Relaxed structures: PdAgCu2

One point defect at a time was put into PdAgCu2: Cu vacancy; Cu-on-Ag antisite; Pd vacancy. The perfect cell has 32 atoms. Its lattice was held, and the atoms relaxed.

A neutral Cu vacancy in PdAgCu2 (P4/mmm), 32-atom cell, relaxed in PBEsol (VASP):
{"group": "Immm", "cell": {"a": 7.867, "b": 7.867, "c": 13.939}, "sites": [["Ag", "8m", 0.2435, 0.5, 0.1199], ["Ag", "8m", 0.2496, 0.5, 0.3737], ["Cu", "2a", 0, 0, 0], ["Cu", "2b", 0, 0.5, 0.5], ["Cu", "2c", 0, 0, 0.5], ["Cu", "4i", 0, 0, 0.2511], ["Cu", "4j", 0, 0.5, 0.2484], ["Cu", "8k", 0.25, 0.25, 0.25], ["Cu", "8n", 0.2472, 0.2555, 0.5], ["Pd", "8l", 0, 0.2485, 0.3743], ["Pd", "8l", 0, 0.2494, 0.1233]]}

A neutral Cu-on-Ag antisite in PdAgCu2 (P4/mmm), 32-atom cell, relaxed in PBEsol (VASP):
{"group": "I4/mmm", "cell": {"a": 7.867, "c": 13.939}, "sites": [["Ag", "2a", 0, 0, 0], ["Ag", "4c", 0, 0.5, 0], ["Ag", "4d", 0, 0.5, 0.25], ["Ag", "4e", 0, 0, 0.2471], ["Cu", "2b", 0, 0, 0.5], ["Cu", "16n", 0, 0.2424, 0.3764], ["Cu", "16n", 0, 0.2512, 0.1241], ["Pd", "8f", 0.25, 0.25, 0.25], ["Pd", "8h", 0.2461, 0.2461, 0.5]]}

A neutral Pd vacancy in PdAgCu2 (P4/mmm), 32-atom cell, relaxed in PBEsol (VASP):
{"group": "I4/mmm", "cell": {"a": 7.867, "c": 13.939}, "sites": [["Ag", "8f", 0.25, 0.25, 0.25], ["Ag", "8h", 0.246, 0.246, 0], ["Cu", "16n", 0, 0.2442, 0.1244], ["Cu", "16n", 0, 0.2517, 0.376], ["Pd", "2b", 0, 0, 0.5], ["Pd", "4c", 0, 0.5, 0], ["Pd", "4d", 0, 0.5, 0.25], ["Pd", "4e", 0, 0, 0.252]]}
